Relaxed structures: Ni

Films of Ni with (111) faces were cut to different thicknesses. Each has the bulk's composition, and bare surfaces. The in-plane lattice was held at the bulk's, and all atoms relaxed.

The (111) surface of Ni (Fm-3m), 4.0 Å film, spin-polarized, relaxed in PBEsol (VASP):
2
Lattice="2.4475 0 0 -1.2237 2.1196 0 0 0 15" pbc="T T F"
Ni 0 1.413 6.527
Ni 1.224 0.707 8.473
